Crystal record: K2CdSiS3Te (Cm)

This crystal was built from Ag2CdSiS3Te (Cm) by replacing Ag by K.

Method
The geometry is from HSE06 (our DFT code, 420 eV cutoff) under symmetry constraints. Values from r2SCAN (our DFT code) and r2SCAN+SOC (our DFT code) follow a separate relaxation.

Computing times, on virtual CPUs of a shared AMD EPYC server
Method | k-points | One run
HSE06 (our DFT code) | 3×3×3 | 93 s on 1 CPU
r2SCAN (our DFT code) | 5×5×5 | 2 min on 1 CPU
r2SCAN+SOC (our DFT code) | 5×5×5 | 2.1 min on 2 CPUs
mTASK (VASP) | 5×5×5 | not given
One run is the wall time to compute the 8-atom cell from scratch, at fixed geometry with those k-points, plus any analysis of its bands, orbitals and charges, which differs between methods. Semilocal runs correct the energies, forces and stresses of HSE06 (our DFT code) for a coarse k-mesh, and a single run's time leaves them out.

The cell's proportions changed by 39% as it relaxed. A machine-learned potential finds that this structure, once disturbed, distorts and gains at least 26 meV per atom. The formation energy's elemental references include the S8 molecule. The HSE06 k-mesh is coarse, which can put its gap about 0.05 eV off.

Structure
The crystal is monoclinic (Cm). Its primitive cell in extended XYZ format, in Å:
8
Lattice="4.0671 -3.967 0.5283 4.0671 3.967 0.5283 -3.2421 0 6.7669" pbc="T T T"
Si -1.239 0 3.632
S 0.559 0 2.5
S 2.566 2.261 5.406
S 2.566 -2.261 5.406
K 3.468 -2.053 0.683
K 3.468 2.053 0.683
Cd 2.592 0 4.091
Te 5.163 0 2.822

Properties
Band gap (eV): HSE06 gives 2.15, r2SCAN gives 1.64, r2SCAN+SOC gives 1.62
Formation energy (eV/atom): HSE06 gives −0.916, r2SCAN gives −0.980, r2SCAN+SOC gives −0.978
Volume per atom (Å³): HSE06 gives 28.99, r2SCAN gives 28.74, r2SCAN+SOC gives 28.73
Harmonic-mean electron mass (m_e): r2SCAN gives 0.273
Highest TO phonon at Γ (cm⁻¹): HSE06 gives 529, r2SCAN gives 519

In HSE06 the gap is indirect. mTASK in the program VASP disagrees on the band gap, giving 3.10 eV. LDA in the program GPAW disagrees on the band gap, giving 0.95 eV.

Stability
At 0 K, HSE06 finds no imaginary vibration at the zone centre, though PBEsol in our DFT code finds it unstable against strain.